Relaxed structures: InN

Films of InN with (110) faces were cut to different thicknesses. Each has the bulk's composition, and bare surfaces. The in-plane lattice was held at the bulk's, and all atoms relaxed.

The (110) surface of InN (F-43m), 7.0 Å film, relaxed in PBEsol (GPAW):
8
Lattice="4.9796 0 0 0 3.5211 0 0 0 18.2819" pbc="T T F"
N 3.686 0 6.444
In 2.651 1.761 6.714
In 4.936 0 8.195
N 1.176 1.761 8.265
N 3.666 0 10.017
In 2.446 1.761 10.086
In 0.161 0 11.568
N 1.196 1.761 11.838

The (110) surface of InN (F-43m), 14.1 Å film, relaxed in PBEsol (GPAW):
16
Lattice="4.9796 0 0 0 3.5211 0 0 0 25.3245" pbc="T T F"
N 3.723 0 6.441
In 2.69 1.761 6.7
In 4.961 0 8.214
N 1.204 1.761 8.248
N 3.708 0 10.008
In 2.461 1.761 10.035
In 4.942 0 11.773
N 1.209 1.761 11.784
N 3.699 0 13.541
In 2.452 1.761 13.551
In 4.95 0 15.289
N 1.218 1.761 15.317
N 3.694 0 17.077
In 2.471 1.761 17.111
In 0.2 0 18.625
N 1.233 1.761 18.884
